Relaxed structures: Sn2GeSi

The amount of Sb in Sn2GeSi was varied, by putting it in place of one Sn atom (next to 1 Ge and 3 Si) in cells of 32 and 8 atoms. In each cell the atoms and the lattice relaxed.

Sn2GeSi (R3m), relaxed in r2SCAN (VASP):
{"group": "R3m", "cell": {"a": 4.29, "c": 42.054}, "sites": [["Ge", "3a", 0, 0, 0.3734], ["Ge", "3a", 0, 0, 0.8735], ["Si", "3a", 0, 0, 0.1236], ["Si", "3a", 0, 0, 0.3163], ["Sn", "3a", 0, 0, 0.0617], ["Sn", "3a", 0, 0, 0.5617], ["Sn", "3a", 0, 0, 0.6294], ["Sn", "3a", 0, 0, 0.8104]]}

Sn2GeSi (R3m), relaxed in PBEsol (VASP):
{"group": "R3m", "cell": {"a": 4.279, "c": 41.923}, "sites": [["Ge", "3a", 0, 0, 0.3734], ["Ge", "3a", 0, 0, 0.8735], ["Si", "3a", 0, 0, 0.1236], ["Si", "3a", 0, 0, 0.3162], ["Sn", "3a", 0, 0, 0.0617], ["Sn", "3a", 0, 0, 0.5618], ["Sn", "3a", 0, 0, 0.6293], ["Sn", "3a", 0, 0, 0.8104]]}

Sn2GeSi (R3m), relaxed in SCAN (VASP):
{"group": "R3m", "cell": {"a": 4.293, "c": 42.05}, "sites": [["Ge", "3a", 0, 0, 0.3734], ["Ge", "3a", 0, 0, 0.8736], ["Si", "3a", 0, 0, 0.1235], ["Si", "3a", 0, 0, 0.3163], ["Sn", "3a", 0, 0, 0.0616], ["Sn", "3a", 0, 0, 0.5618], ["Sn", "3a", 0, 0, 0.6293], ["Sn", "3a", 0, 0, 0.8105]]}

Sb substituting for Sn (next to 1 Ge and 3 Si) in Sn2GeSi (R3m), 6.25% Sb, relaxed in r2SCAN (VASP):
{"group": "R3m", "cell": {"a": 8.61, "c": 42.097}, "sites": [["Ge", "3a", 0, 0, 0.1255], ["Ge", "3a", 0, 0, 0.6266], ["Ge", "9b", 0.0005, 0.5002, 0.6267], ["Ge", "9b", 0.0009, 0.5005, 0.1263], ["Sb", "3a", 0, 0, 0.1897], ["Si", "3a", 0, 0, 0.6838], ["Si", "3a", 0, 0, 0.8767], ["Si", "9b", 0.0001, 0.5001, 0.6838], ["Si", "9b", 0.1695, 0.339, 0.2102], ["Sn", "3a", 0, 0, 0.3703], ["Sn", "3a", 0, 0, 0.4379], ["Sn", "3a", 0, 0, 0.9386], ["Sn", "9b", 0.0005, 0.5003, 0.9387], ["Sn", "9b", 0.0023, 0.5011, 0.4382], ["Sn", "9b", 0.1668, 0.3336, 0.7038], ["Sn", "9b", 0.1676, 0.3351, 0.5226]]}

Sb substituting for Sn (next to 1 Ge and 3 Si) in Sn2GeSi (R3m), 6.25% Sb, relaxed in PBEsol (VASP):
{"group": "R3m", "cell": {"a": 8.584, "c": 41.971}, "sites": [["Ge", "3a", 0, 0, 0.1254], ["Ge", "3a", 0, 0, 0.6265], ["Ge", "9b", 0.0006, 0.5003, 0.6267], ["Ge", "9b", 0.0011, 0.5006, 0.1262], ["Sb", "3a", 0, 0, 0.1897], ["Si", "3a", 0, 0, 0.6839], ["Si", "3a", 0, 0, 0.8767], ["Si", "9b", 0.0002, 0.5001, 0.6839], ["Si", "9b", 0.1694, 0.3389, 0.2102], ["Sn", "3a", 0, 0, 0.3703], ["Sn", "3a", 0, 0, 0.4378], ["Sn", "3a", 0, 0, 0.9386], ["Sn", "9b", 0.0009, 0.5004, 0.9388], ["Sn", "9b", 0.0024, 0.5012, 0.4381], ["Sn", "9b", 0.1668, 0.3336, 0.7039], ["Sn", "9b", 0.1677, 0.3354, 0.5225]]}

Sb substituting for Sn (next to 1 Ge and 3 Si) in Sn2GeSi (R3m), 6.25% Sb, relaxed in SCAN (VASP):
{"group": "R3m", "cell": {"a": 8.612, "c": 42.122}, "sites": [["Ge", "3a", 0, 0, 0.1253], ["Ge", "3a", 0, 0, 0.6265], ["Ge", "9b", 0.0006, 0.5003, 0.6268], ["Ge", "9b", 0.001, 0.5005, 0.1261], ["Sb", "3a", 0, 0, 0.1895], ["Si", "3a", 0, 0, 0.6838], ["Si", "3a", 0, 0, 0.8768], ["Si", "9b", 0.0001, 0.5001, 0.6839], ["Si", "9b", 0.1689, 0.3378, 0.2103], ["Sn", "3a", 0, 0, 0.3705], ["Sn", "3a", 0, 0, 0.4379], ["Sn", "3a", 0, 0, 0.9387], ["Sn", "9b", 0.0009, 0.5005, 0.9388], ["Sn", "9b", 0.0024, 0.5012, 0.4381], ["Sn", "9b", 0.1667, 0.3335, 0.7039], ["Sn", "9b", 0.1676, 0.3352, 0.5224]]}

Sb substituting for Sn (next to 1 Ge and 3 Si) in Sn2GeSi (R3m), 25% Sb, relaxed in r2SCAN (VASP):
8
Lattice="-4.3821 0 0 2.1911 -3.795 0 2.1911 1.265 13.6808" pbc="T T T"
Si 0 -2.53 0.711
Sn -2.191 -1.265 1.523
Sn -2.191 -1.265 4.379
Ge 0 0 5.199
Sb 0 0 7.858
Si 0 -2.53 8.522
Sn 0 -2.53 11.13
Ge 2.191 -1.265 11.981

Sb substituting for Sn (next to 1 Ge and 3 Si) in Sn2GeSi (R3m), 25% Sb, relaxed in PBEsol (VASP):
8
Lattice="-4.3696 0 0 2.1848 -3.7842 0 2.1848 1.2614 13.628" pbc="T T T"
Si 0 -2.523 0.715
Sn -2.185 -1.261 1.516
Sn -2.185 -1.261 4.36
Ge 0 0 5.17
Sb 0 0 7.825
Si 0 -2.523 8.493
Sn 0 -2.523 11.093
Ge 2.185 -1.261 11.934

Sb substituting for Sn (next to 1 Ge and 3 Si) in Sn2GeSi (R3m), 25% Sb, relaxed in SCAN (VASP):
8
Lattice="-4.3784 0 0 2.1892 -3.7918 0 2.1892 1.2639 13.718" pbc="T T T"
Si 0 -2.528 0.715
Sn -2.189 -1.264 1.53
Sn -2.189 -1.264 4.38
Ge 0 0 5.203
Sb 0 0 7.871
Si 0 -2.528 8.556
Sn 0 -2.528 11.166
Ge 2.189 -1.264 12.021
